Relaxed structures: MoSi3C4

One point defect at a time was put into MoSi3C4: C vacancy (site 3 of 4); Si vacancy (site 1 of 3); C interstitial. The perfect cell has 32 atoms. Its lattice was held, and the atoms relaxed.

A neutral C vacancy (site 3 of 4) in MoSi3C4 (P3m1), 32-atom cell, relaxed in PBE (GPAW):
{"group": "P3m1", "cell": {"a": 6.219, "c": 10.642}, "sites": [["C", "1a", 0, 0, 0.0034], ["C", "1b", "1/3", "2/3", 0.2436], ["C", "1c", "2/3", "1/3", 0.7607], ["C", "3d", 0.0108, 0.5054, 0.4823], ["C", "3d", 0.1669, 0.3337, 0.764], ["C", "3d", 0.3325, 0.1662, 0.2443], ["C", "3d", 0.5002, 0.0004, 0.0032], ["Mo", "1c", "2/3", "1/3", 0.5613], ["Mo", "3d", 0.1485, 0.297, 0.5685], ["Si", "1a", 0, 0, 0.3104], ["Si", "1a", 0, 0, 0.8223], ["Si", "1b", "1/3", "2/3", 0.0624], ["Si", "3d", 0.3321, 0.166, 0.0633], ["Si", "3d", 0.5003, 0.0005, 0.8215], ["Si", "3d", 0.5005, 0.001, 0.3021]]}

A neutral Si vacancy (site 1 of 3) in MoSi3C4 (P3m1), 32-atom cell, relaxed in PBE (GPAW):
{"group": "P3m1", "cell": {"a": 6.219, "c": 10.642}, "sites": [["C", "1a", 0, 0, 0.2513], ["C", "1b", "1/3", "2/3", 0.7555], ["C", "1c", "2/3", "1/3", 0.0063], ["C", "1c", "2/3", "1/3", 0.4803], ["C", "3d", 0.1631, 0.3262, 0.4814], ["C", "3d", 0.1906, 0.3811, 0.9973], ["C", "3d", 0.334, 0.167, 0.7682], ["C", "3d", 0.5002, 0.0005, 0.2457], ["Mo", "1b", "1/3", "2/3", 0.5642], ["Mo", "3d", 0.3364, 0.1682, 0.5686], ["Si", "1c", "2/3", "1/3", 0.3019], ["Si", "1c", "2/3", "1/3", 0.8255], ["Si", "3d", 0.1637, 0.3273, 0.2977], ["Si", "3d", 0.1672, 0.3344, 0.8216], ["Si", "3d", 0.5027, 0.0054, 0.0678]]}

A neutral C interstitial in MoSi3C4 (P3m1), 32-atom cell, relaxed in PBE (GPAW):
33
Lattice="3.1093 -5.3854 0 -6.2186 0 0 0 0 -10.6421" pbc="T T T"
Si -0.049 -5.345 -8.799
Si 2.999 -5.322 -8.828
Si -1.596 -2.669 -8.794
Si 1.495 -2.67 -8.799
C -4.771 -0.836 -8.308
C -3.166 -3.552 -8.217
C -0.049 -3.562 -8.192
C -1.616 -0.867 -8.217
Mo -4.95 -0.733 -6.319
Mo 0.161 -3.683 -6.053
Mo -2.962 -3.613 -6.09
Mo -1.461 -1.014 -6.09
C -3.438 -1.605 -5.435
C -1.28 -2.851 -5.072
C 2.898 -5.263 -5.027
C -4.518 -2.549 -5.043
C -3.161 -0.199 -5.043
Si -0.065 -5.357 -3.157
Si 3.025 -5.337 -3.172
Si -1.576 -2.681 -3.184
Si 1.498 -2.65 -3.157
C -1.619 -4.467 -2.577
C 1.47 -4.439 -2.58
C -3.139 -1.778 -2.577
C -0.051 -1.75 -2.577
Si -1.622 -4.456 -0.672
Si 1.481 -4.445 -0.681
Si -3.158 -1.767 -0.668
Si -0.061 -1.753 -0.672
C -0.064 -5.353 -0.071
C 3.03 -5.34 -0.095
C -1.608 -2.662 -0.064
C 1.495 -2.654 -0.071
